Relaxed structures: LaInS2

Hydrostatic pressure was applied to LaInS2. The atoms and the lattice relaxed at each pressure.

LaInS2 (R-3m), relaxed in HSE06 (VASP):
{"group": "R-3m", "cell": {"a": 4.245, "c": 22.332}, "sites": [["In", "3b", 0, 0, 0.5], ["La", "3a", 0, 0, 0], ["S", "6c", 0, 0, 0.2643]]}

LaInS2 (R-3m), relaxed in TM (VASP):
{"group": "R-3m", "cell": {"a": 4.191, "c": 22.252}, "sites": [["In", "3b", 0, 0, 0.5], ["La", "3a", 0, 0, 0], ["S", "6c", 0, 0, 0.2628]]}

LaInS2 (R-3m), at 0.5 GPa, relaxed in HSE06 (VASP):
{"group": "R-3m", "cell": {"a": 4.23, "c": 22.23}, "sites": [["In", "3b", 0, 0, 0.5], ["La", "3a", 0, 0, 0], ["S", "6c", 0, 0, 0.2639]]}

LaInS2 (R-3m), at 0.5 GPa, relaxed in PBEsol (GPAW):
{"group": "R-3m", "cell": {"a": 4.172, "c": 21.718}, "sites": [["In", "3b", 0, 0, 0.5], ["La", "3a", 0, 0, 0], ["S", "6c", 0, 0, 0.2622]]}

LaInS2 (R-3m), at 0.5 GPa, relaxed in r2SCAN (VASP):
{"group": "R-3m", "cell": {"a": 4.236, "c": 22.15}, "sites": [["In", "3b", 0, 0, 0.5], ["La", "3a", 0, 0, 0], ["S", "6c", 0, 0, 0.2634]]}

LaInS2 (R-3m), at 0.5 GPa, relaxed in TM (VASP):
{"group": "R-3m", "cell": {"a": 4.174, "c": 22.172}, "sites": [["In", "3b", 0, 0, 0.5], ["La", "3a", 0, 0, 0], ["S", "6c", 0, 0, 0.2624]]}

LaInS2 (R-3m), at 1 GPa, relaxed in HSE06 (VASP):
{"group": "R-3m", "cell": {"a": 4.215, "c": 22.132}, "sites": [["In", "3b", 0, 0, 0.5], ["La", "3a", 0, 0, 0], ["S", "6c", 0, 0, 0.2635]]}

LaInS2 (R-3m), at 1 GPa, relaxed in PBEsol (GPAW):
{"group": "R-3m", "cell": {"a": 4.157, "c": 21.646}, "sites": [["In", "3b", 0, 0, 0.5], ["La", "3a", 0, 0, 0], ["S", "6c", 0, 0, 0.2618]]}

LaInS2 (R-3m), at 1 GPa, relaxed in r2SCAN (VASP):
{"group": "R-3m", "cell": {"a": 4.221, "c": 22.055}, "sites": [["In", "3b", 0, 0, 0.5], ["La", "3a", 0, 0, 0], ["S", "6c", 0, 0, 0.263]]}

LaInS2 (R-3m), at 1 GPa, relaxed in TM (VASP):
{"group": "R-3m", "cell": {"a": 4.158, "c": 22.084}, "sites": [["In", "3b", 0, 0, 0.5], ["La", "3a", 0, 0, 0], ["S", "6c", 0, 0, 0.262]]}

LaInS2 (R-3m), at 1.5 GPa, relaxed in HSE06 (VASP):
{"group": "R-3m", "cell": {"a": 4.201, "c": 22.042}, "sites": [["In", "3b", 0, 0, 0.5], ["La", "3a", 0, 0, 0], ["S", "6c", 0, 0, 0.2632]]}

LaInS2 (R-3m), at 1.5 GPa, relaxed in PBEsol (GPAW):
{"group": "R-3m", "cell": {"a": 4.142, "c": 21.58}, "sites": [["In", "3b", 0, 0, 0.5], ["La", "3a", 0, 0, 0], ["S", "6c", 0, 0, 0.2614]]}

LaInS2 (R-3m), at 1.5 GPa, relaxed in r2SCAN (VASP):
{"group": "R-3m", "cell": {"a": 4.207, "c": 21.965}, "sites": [["In", "3b", 0, 0, 0.5], ["La", "3a", 0, 0, 0], ["S", "6c", 0, 0, 0.2627]]}

LaInS2 (R-3m), at 1.5 GPa, relaxed in TM (VASP):
{"group": "R-3m", "cell": {"a": 4.142, "c": 22.016}, "sites": [["In", "3b", 0, 0, 0.5], ["La", "3a", 0, 0, 0], ["S", "6c", 0, 0, 0.2617]]}
